Relaxed structures: Fe2Co3Ni2

The amount of Rh in Fe2Co3Ni2 was varied, by putting it in place of one Co atom (next to 9 Co and 3 Fe) in cells of 28 and 14 atoms. In each cell the atoms and the lattice relaxed.

Rh substituting for Co (next to 9 Co and 3 Fe) in Fe2Co3Ni2 (R3m), 8.33% Rh, spin-polarized, relaxed in r2SCAN:
{"group": "R3m", "cell": {"a": 5.008, "c": 43.233}, "sites": [["Co", "3a", 0, 0, 0.5698], ["Co", "3a", 0, 0, 0.7147], ["Co", "9b", 0.167, 0.334, 0.9035], ["Co", "9b", 0.1671, 0.3341, 0.335], ["Co", "9b", 0.1692, 0.3383, 0.0485], ["Fe", "3a", 0, 0, 0.1425], ["Fe", "3a", 0, 0, 0.2861], ["Fe", "9b", 0.0029, 0.5015, 0.2852], ["Fe", "9b", 0.1668, 0.3337, 0.476], ["Ni", "3a", 0, 0, 0.4289], ["Ni", "3a", 0, 0, 0.8567], ["Ni", "9b", 0.0002, 0.5001, 0.8566], ["Ni", "9b", 0.0004, 0.5002, 0.4286], ["Rh", "3a", 0, 0, 0.001]]}

Rh substituting for Co (next to 9 Co and 3 Fe) in Fe2Co3Ni2 (R3m), 8.33% Rh, spin-polarized, relaxed in PBEsol:
{"group": "R3m", "cell": {"a": 4.952, "c": 42.631}, "sites": [["Co", "3a", 0, 0, 0.2858], ["Co", "3a", 0, 0, 0.4295], ["Co", "9b", 0.0002, 0.5001, 0.999], ["Co", "9b", 0.0007, 0.5004, 0.4291], ["Co", "9b", 0.0053, 0.5027, 0.2851], ["Fe", "3a", 0, 0, 0.7141], ["Fe", "3a", 0, 0, 0.8573], ["Fe", "9b", 0.0005, 0.5002, 0.8571], ["Fe", "9b", 0.1685, 0.337, 0.0485], ["Ni", "3a", 0, 0, 0.1429], ["Ni", "3a", 0, 0, 0.5711], ["Ni", "9b", 0.1668, 0.3336, 0.9048], ["Ni", "9b", 0.1668, 0.3336, 0.4764], ["Rh", "3a", 0, 0, 0.9998]]}

Rh substituting for Co (next to 9 Co and 3 Fe) in Fe2Co3Ni2 (R3m), 16.7% Rh, spin-polarized, relaxed in r2SCAN (doubtful: two programs disagree under PBEsol):
14
Lattice="-1.2621 2.186 0 1.2621 2.186 0 0 -1.4573 -28.8009" pbc="T T T"
Rh 0 2.915 -28.765
Co 0 1.457 -26.604
Ni 0 0 -24.595
Fe 0 2.915 -22.555
Ni 0 1.457 -20.519
Co 0 0 -18.507
Fe 0 2.915 -16.416
Co 0 1.457 -14.339
Co 0 0 -12.367
Ni 0 2.915 -10.34
Fe 0 1.457 -8.308
Ni 0 0 -6.271
Co 0 2.915 -4.259
Fe 0 1.457 -2.163

Rh substituting for Co (next to 9 Co and 3 Fe) in Fe2Co3Ni2 (R3m), 16.7% Rh, spin-polarized, relaxed in PBEsol (doubtful: two programs disagree under PBEsol):
14
Lattice="-1.2461 2.1583 0 1.2461 2.1583 0 0 -1.4389 -28.3471" pbc="T T T"
Co 0 1.439 -26.216
Ni 0 0 -24.23
Fe 0 2.878 -22.204
Ni 0 1.439 -20.187
Co 0 0 -18.181
Fe 0 2.878 -16.165
Co 0 1.439 -14.136
Co 0 0 -12.183
Ni 0 2.878 -10.169
Fe 0 1.439 -8.152
Ni 0 0 -6.138
Co 0 2.878 -4.126
Fe 0 1.439 -2.154
Rh 0 0 -0.014
